Relaxed structures: TaWS4

One point defect at a time was put into TaWS4: S vacancy (next to 3 Ta); W vacancy; Ta-on-W antisite. The perfect cell has 24 atoms. Its lattice was held, and the atoms relaxed.

A neutral S vacancy (next to 3 Ta) in TaWS4 (P-6m2), 24-atom cell, relaxed in PBE+D3(BJ) (GPAW):
{"group": "P3m1", "cell": {"a": 6.456, "c": 12.024}, "sites": [["S", "1a", 0, 0, 0.1076], ["S", "1b", "1/3", "2/3", 0.371], ["S", "1b", "1/3", "2/3", 0.6284], ["S", "3d", 0.0038, 0.5019, 0.8669], ["S", "3d", 0.3325, 0.1663, 0.3709], ["S", "3d", 0.3333, 0.1666, 0.6285], ["S", "3d", 0.5001, 0.0001, 0.1385], ["Ta", "1b", "1/3", "2/3", 0.0032], ["Ta", "3d", 0.3607, 0.1803, 0.0032], ["W", "1a", 0, 0, 0.4998], ["W", "3d", 0.0001, 0.5001, 0.4995]]}

A neutral Ta-on-W antisite in TaWS4 (P-6m2), 24-atom cell, relaxed in PBE+D3(BJ) (GPAW):
{"group": "P-6m2", "cell": {"a": 6.456, "c": 12.024}, "sites": [["S", "2g", 0, 0, 0.1323], ["S", "2h", "1/3", "2/3", 0.3721], ["S", "6n", 0.0002, 0.5001, 0.1326], ["S", "6n", 0.3382, 0.1691, 0.3706], ["Ta", "1b", 0, 0, 0.5], ["Ta", "1c", "1/3", "2/3", 0], ["Ta", "3j", 0.3334, 0.1667, 0], ["W", "3k", 0.5005, 0.001, 0.5]]}
